Cubic Rb3PSe4 from first principles

This crystal was modelled from Rb3SbSe4 (I-43m) by replacing Sb by P.

HSE06: hybrid DFT (VASP), gave the structure
G0W0@PBE: many-body GW (ABINIT), at the HSE06 geometry
r2SCAN: meta-GGA DFT (VASP), relaxed for itself
r2SCAN+SOC: meta-GGA DFT (VASP), at the HSE06 geometry

Computing times, on virtual CPUs of a shared Intel Xeon server
Method | k-points | One run
HSE06 (VASP) | 3×3×3 | not given
r2SCAN (VASP) | 5×5×5 | not given
r2SCAN+SOC (VASP) | 5×5×5 | not given
DD-r2SCANH (VASP) | 3×3×3 | not given
G0W0@PBE (ABINIT) | 2×2×2 | 51 min on 8 CPUs
evGW0@PBEsol (VASP) | 2×2×2 | not given
One run is the wall time to compute the 8-atom cell from scratch, at fixed geometry with those k-points, plus any analysis of its bands, orbitals and charges, which differs between methods. One run of DD-r2SCANH (VASP) leaves out the run for its permittivity. Semilocal runs correct the energies, forces and stresses of HSE06 (VASP) for a coarse k-mesh, and a single run's time leaves them out.

A machine-learned potential finds that this structure, once disturbed, distorts and gains at least 9 meV per atom. The G0W0@PBE gap is rough, as its k-mesh is coarse. The formation energy's elemental references include orthorhombic P.

The crystal is cubic, I-43m (No. 217), with a = 8.307 Å. Its sites are Se 8c (0.346, 0.346, 0.346); Rb 6b (0, 0, 1/2); P 2a (0, 0, 0). P has 4 Se at 2.22 Å.

At 0 K, PBEsol in the program VASP finds almost no stiffness against one strain.

Property | Method and value
Band gap (eV) | HSE06 gives 2.94, G0W0@PBE gives 3.50, r2SCAN gives 2.27, r2SCAN+SOC gives 2.30
Formation energy (eV/atom) | HSE06 gives −0.948, r2SCAN gives −1.008
Volume per atom (Å³) | HSE06 gives 35.83, r2SCAN gives 35.00
Harmonic-mean electron mass (m_e) | r2SCAN gives 0.778
Harmonic-mean hole mass (m_e) | r2SCAN gives 1.45

The self-consistent evGW0@PBEsol in the program VASP gives a band gap of 3.74 eV. Local-orbital vdW-DF2 in the program SIESTA disagrees on the harmonic-mean electron mass, giving 0.373 m_e. BEEF-vdW in the program VASP disagrees on the harmonic-mean electron mass, giving 0.410 m_e.